Relaxed structures: Hf2Zr2N3

In Hf2Zr2N3, one N atom in 12 (next to 6 Hf) was replaced by C or O. All runs used one cell of 28 atoms, in which the atoms and the lattice relaxed.

Hf2Zr2N3 (R3m), relaxed in PBEsol (VASP):
{"group": "R3m", "cell": {"a": 3.185, "c": 31.59}, "sites": [["Hf", "3a", 0, 0, 0.3744], ["Hf", "3a", 0, 0, 0.6263], ["N", "3a", 0, 0, 0.0837], ["N", "3a", 0, 0, 0.5003], ["N", "3a", 0, 0, 0.9982], ["Zr", "3a", 0, 0, 0.2086], ["Zr", "3a", 0, 0, 0.7935]]}

C substituting for N (next to 6 Hf) in Hf2Zr2N3 (R3m), 1 in 12, relaxed in PBEsol (VASP):
{"group": "R3m", "cell": {"a": 6.38, "c": 31.661}, "sites": [["C", "3a", 0, 0, 0.0018], ["Hf", "3a", 0, 0, 0.3732], ["Hf", "3a", 0, 0, 0.6255], ["Hf", "9b", 0.1668, 0.3336, 0.7069], ["Hf", "9b", 0.1672, 0.3345, 0.9589], ["N", "3a", 0, 0, 0.4999], ["N", "3a", 0, 0, 0.9158], ["N", "9b", 0.0002, 0.5001, 0.4999], ["N", "9b", 0.167, 0.3341, 0.3351], ["N", "9b", 0.1678, 0.3356, 0.2495], ["Zr", "3a", 0, 0, 0.2066], ["Zr", "3a", 0, 0, 0.7918], ["Zr", "9b", 0.1667, 0.3334, 0.5399], ["Zr", "9b", 0.1669, 0.3337, 0.125]]}

O substituting for N (next to 6 Hf) in Hf2Zr2N3 (R3m), 1 in 12, relaxed in PBEsol (VASP):
{"group": "R3m", "cell": {"a": 6.375, "c": 31.544}, "sites": [["Hf", "3a", 0, 0, 0.3742], ["Hf", "3a", 0, 0, 0.6273], ["Hf", "9b", 0.0025, 0.5012, 0.375], ["Hf", "9b", 0.1712, 0.3424, 0.9582], ["N", "3a", 0, 0, 0.0829], ["N", "3a", 0, 0, 0.5009], ["N", "9b", 0.0003, 0.5001, 0.9982], ["N", "9b", 0.1669, 0.3338, 0.8337], ["N", "9b", 0.1682, 0.3364, 0.417], ["O", "3a", 0, 0, 0.9988], ["Zr", "3a", 0, 0, 0.2091], ["Zr", "3a", 0, 0, 0.794], ["Zr", "9b", 0.0002, 0.5001, 0.7935], ["Zr", "9b", 0.1668, 0.3336, 0.5421]]}
